Relaxed structures: Mo2CoAl9

One point defect at a time was put into Mo2CoAl9: Al vacancy (site 1 of 5); Al vacancy (site 2 of 5). The perfect cell has 36 atoms. Its lattice was held, and the atoms relaxed.

Mo2CoAl9 (P1), relaxed in r2SCAN+rVV10:
36
Lattice="7.2495 -4.1855 0 -7.2495 -4.1855 0 0 2.7904 -8.6293" pbc="T T T"
Co -2.416 -4.186 -8.531
Co 2.417 -4.186 -8.531
Co 0 0 -8.531
Al -0.833 -4.183 -6.54
Al -3.211 -2.816 -6.54
Al 1.622 -2.816 -6.54
Al -5.622 -1.373 -6.54
Al -0.789 -1.373 -6.54
Al 4.044 -1.373 -6.54
Al -3.25 0.003 -6.54
Al 1.583 0.003 -6.54
Al -0.794 1.37 -6.54
Al -2.416 -4.185 -4.347
Al 2.417 -4.185 -4.347
Mo -4.833 -2.79 -4.349
Mo 0 -2.79 -4.349
Mo 4.833 -2.79 -4.349
Al 0 0 -4.347
Al 0 -5.581 -4.248
Al -2.417 -1.395 -4.248
Al 2.416 -1.395 -4.248
Al 0.892 -6.994 -2.093
Al -1.669 -5.646 -2.093
Al 3.164 -5.646 -2.093
Al -4.055 -4.102 -2.094
Al 0.778 -4.102 -2.094
Al 5.611 -4.102 -2.094
Al -1.525 -2.808 -2.093
Al 3.308 -2.808 -2.093
Al 0.747 -1.461 -2.093
Al 0 -5.58 -0.062
Al -2.417 -1.395 -0.062
Al 2.416 -1.395 -0.062
Mo -2.417 -4.185 -0.024
Mo 2.416 -4.185 -0.024
Mo 0 0 -0.024

A neutral Al vacancy (site 1 of 5) in Mo2CoAl9 (P1), 36-atom cell, relaxed in r2SCAN:
35
Lattice="7.262 -4.1927 0 -7.262 -4.1927 0 0 2.7951 -8.6373" pbc="T T T"
Mo -0.014 -5.306 -8.618
Co -2.312 -4.213 -8.469
Co 2.327 -4.225 -8.522
Co -0.011 0.128 -8.542
Al -5.594 -1.428 -6.577
Al -3.28 0.131 -6.631
Al -0.745 1.481 -6.561
Al -0.849 -4.098 -6.465
Al -3.254 -2.781 -6.522
Al 1.54 -2.842 -6.539
Al -0.918 -1.253 -6.538
Al 4.042 -1.346 -6.541
Al 1.562 -0.071 -6.549
Al 2.465 -4.227 -4.371
Mo -4.882 -2.808 -4.379
Mo 4.824 -2.739 -4.445
Al -2.485 -4.183 -4.329
Mo -0.046 -2.73 -4.338
Al -0.058 0.085 -4.324
Al -0.013 -5.504 -4.22
Al 2.357 -1.492 -4.19
Al -2.4 -1.301 -4.101
Al 0.837 -6.919 -2.136
Al -1.676 -5.815 -2.086
Al -4.162 -4.283 -2.135
Al 1.044 -3.845 -2.093
Al 3.877 -3.427 -2.054
Al -1.494 -3.064 -2.087
Al 0.416 -1.258 -2.058
Al -4.055 -1.746 -2.041
Al 2.401 -1.676 -0.217
Al -2.214 -1.305 -0.227
Al -0.042 -5.307 -0.116
Mo 2.512 -4.35 -0.008
Mo -2.588 -4.207 -0.031

A neutral Al vacancy (site 1 of 5) in Mo2CoAl9 (P1), 36-atom cell, relaxed in PBEsol:
35
Lattice="7.2671 -4.1956 0.0001 -7.267 -4.1954 0 -0.0001 2.7971 -8.6213" pbc="T T T"
Mo -0.018 -5.301 -8.595
Co 2.331 -4.227 -8.509
Co -0.014 0.125 -8.517
Co -2.334 -4.2 -8.444
Al -5.6 -1.433 -6.568
Al -3.275 0.131 -6.633
Al -0.752 1.486 -6.553
Al -0.849 -4.088 -6.454
Al -3.265 -2.783 -6.502
Al 1.542 -2.844 -6.529
Al 4.049 -1.354 -6.528
Al -0.917 -1.26 -6.527
Al 1.569 -0.07 -6.537
Al 2.476 -4.24 -4.37
Mo -4.885 -2.81 -4.367
Mo 4.831 -2.748 -4.441
Al -2.49 -4.193 -4.322
Mo -0.044 -2.734 -4.324
Al -0.054 0.088 -4.326
Al -0.009 -5.5 -4.205
Al 2.359 -1.508 -4.162
Al -2.387 -1.301 -4.071
Al 0.829 -6.942 -2.138
Al -1.676 -5.84 -2.077
Al -4.162 -4.275 -2.128
Al 1.08 -3.789 -2.086
Al 3.902 -3.446 -2.053
Al -1.491 -3.103 -2.078
Al -4.082 -1.742 -2.034
Al 0.344 -1.24 -2.049
Al -2.201 -1.288 -0.253
Al 2.387 -1.677 -0.231
Al -0.024 -5.299 -0.131
Mo 2.524 -4.346 -0.007
Mo -2.589 -4.233 -0.031

A neutral Al vacancy (site 1 of 5) in Mo2CoAl9 (P1), 36-atom cell, relaxed in r2SCAN+rVV10:
35
Lattice="7.2495 -4.1855 0 -7.2495 -4.1855 0 0 2.7904 -8.6293" pbc="T T T"
Mo -0.014 -5.294 -8.612
Co -2.307 -4.205 -8.46
Co 2.32 -4.219 -8.513
Co -0.011 0.127 -8.532
Al -5.584 -1.427 -6.573
Al -3.275 0.132 -6.627
Al -0.743 1.479 -6.555
Al -0.847 -4.092 -6.458
Al -3.248 -2.774 -6.516
Al 1.537 -2.837 -6.532
Al 4.033 -1.342 -6.535
Al -0.918 -1.249 -6.53
Al 1.559 -0.072 -6.544
Al 2.46 -4.22 -4.365
Mo -4.874 -2.802 -4.377
Mo 4.816 -2.733 -4.442
Al -2.482 -4.175 -4.322
Mo -0.046 -2.726 -4.335
Al -0.059 0.086 -4.317
Al -0.013 -5.494 -4.218
Al 2.353 -1.489 -4.187
Al -2.397 -1.298 -4.098
Al 0.838 -6.904 -2.134
Al -1.672 -5.807 -2.083
Al -4.156 -4.282 -2.133
Al 1.043 -3.838 -2.091
Al 3.87 -3.422 -2.051
Al -1.491 -3.058 -2.084
Al 0.416 -1.255 -2.056
Al -4.044 -1.748 -2.038
Al 2.398 -1.675 -0.216
Al -2.209 -1.3 -0.228
Al -0.043 -5.297 -0.115
Mo 2.508 -4.346 -0.008
Mo -2.585 -4.199 -0.032

A neutral Al vacancy (site 2 of 5) in Mo2CoAl9 (P1), 36-atom cell, relaxed in r2SCAN:
35
Lattice="7.262 -4.1927 0 -7.262 -4.1927 0 0 2.7951 -8.6373" pbc="T T T"
Co 4.742 -0.041 -8.595
Co 2.481 -4.077 -8.481
Co -0.031 -0.043 -8.506
Al -0.913 -4.219 -6.59
Al -3.273 -2.915 -6.572
Al -5.693 -1.293 -6.552
Al 1.574 0.027 -6.551
Al 1.77 -2.728 -6.529
Al -0.786 -1.416 -6.519
Al -3.236 -0.05 -6.506
Al -0.858 1.388 -6.513
Al -2.429 -4.264 -4.401
Mo -4.847 -2.788 -4.357
Mo 0.018 -2.819 -4.358
Al -0.014 -5.601 -4.259
Al 2.432 -4.182 -4.337
Mo 4.865 -2.847 -4.307
Al -2.426 -1.453 -4.251
Al 2.48 -1.374 -4.325
Al 0.001 -0.015 -4.341
Al 0.893 -7.053 -2.092
Al -1.627 -5.689 -2.079
Al 3.138 -5.625 -2.08
Al 5.566 -4.152 -2.097
Al -4.004 -4.07 -2.106
Al 0.794 -4.11 -2.089
Al -1.522 -2.82 -2.09
Al 3.287 -2.744 -2.148
Al 0.759 -1.461 -2.123
Al -4.882 -5.459 -0.075
Al 0.107 -5.637 -0.036
Al 4.782 -5.596 0
Mo -2.364 -4.249 -0.022
Mo 7.186 -4.223 -0.033
Mo 2.501 -4.037 -0.047

A neutral Al vacancy (site 2 of 5) in Mo2CoAl9 (P1), 36-atom cell, relaxed in PBEsol:
35
Lattice="7.2671 -4.1956 0.0001 -7.267 -4.1954 0 -0.0001 2.7971 -8.6213" pbc="T T T"
Al 4.759 -2.76 -8.603
Co 4.748 -0.036 -8.581
Co 2.485 -4.085 -8.465
Co -0.032 -0.032 -8.485
Al -0.913 -4.229 -6.582
Al -3.272 -2.918 -6.562
Al 1.767 -2.729 -6.522
Al -0.781 -1.427 -6.511
Al -5.69 -1.302 -6.541
Al -3.232 -0.038 -6.492
Al 1.586 0.029 -6.536
Al -0.87 1.39 -6.499
Al -2.429 -4.271 -4.401
Al 2.432 -4.189 -4.332
Mo 4.871 -2.85 -4.292
Mo -4.847 -2.794 -4.347
Mo 0.016 -2.825 -4.35
Al 2.492 -1.381 -4.322
Al 0.004 -0.019 -4.339
Al -0.01 -5.61 -4.247
Al -2.426 -1.457 -4.24
Al 0.9 -7.069 -2.087
Al -1.642 -5.687 -2.073
Al 3.13 -5.627 -2.074
Al -3.996 -4.065 -2.104
Al 0.786 -4.109 -2.089
Al 5.583 -4.147 -2.093
Al -1.52 -2.809 -2.072
Al 3.295 -2.763 -2.142
Al 0.764 -1.466 -2.124
Al -4.875 -5.465 -0.081
Mo 2.467 -4.044 -0.052
Al 0.097 -5.646 -0.042
Mo -2.363 -4.239 -0.019
Mo -0.07 -0.041 -0.033

A neutral Al vacancy (site 2 of 5) in Mo2CoAl9 (P1), 36-atom cell, relaxed in r2SCAN+rVV10:
35
Lattice="7.2495 -4.1855 0 -7.2495 -4.1855 0 0 2.7904 -8.6293" pbc="T T T"
Al 4.771 -2.788 -8.623
Co 4.737 -0.039 -8.587
Co 2.476 -4.078 -8.475
Co -0.028 -0.039 -8.502
Al -0.916 -4.218 -6.584
Al -3.267 -2.913 -6.566
Al 1.772 -2.723 -6.524
Al -0.784 -1.414 -6.515
Al -5.684 -1.291 -6.545
Al -3.23 -0.053 -6.498
Al 1.572 0.026 -6.545
Al -0.854 1.383 -6.507
Al -2.425 -4.255 -4.395
Mo -4.839 -2.782 -4.353
Mo 0.018 -2.815 -4.355
Al -0.015 -5.592 -4.256
Al 2.428 -4.176 -4.331
Mo 4.856 -2.84 -4.305
Al 2.477 -1.372 -4.323
Al 0 -0.014 -4.337
Al -2.421 -1.45 -4.248
Al 0.891 -7.039 -2.091
Al -1.625 -5.676 -2.076
Al 3.133 -5.616 -2.076
Al -3.999 -4.065 -2.104
Al 0.79 -4.104 -2.087
Al 5.555 -4.143 -2.095
Al -1.52 -2.81 -2.085
Al 3.281 -2.739 -2.148
Al 0.761 -1.458 -2.123
Al -4.872 -5.453 -0.075
Al 0.104 -5.627 -0.034
Mo -2.361 -4.237 -0.022
Mo 2.495 -4.031 -0.046
Mo -0.074 -0.032 -0.034
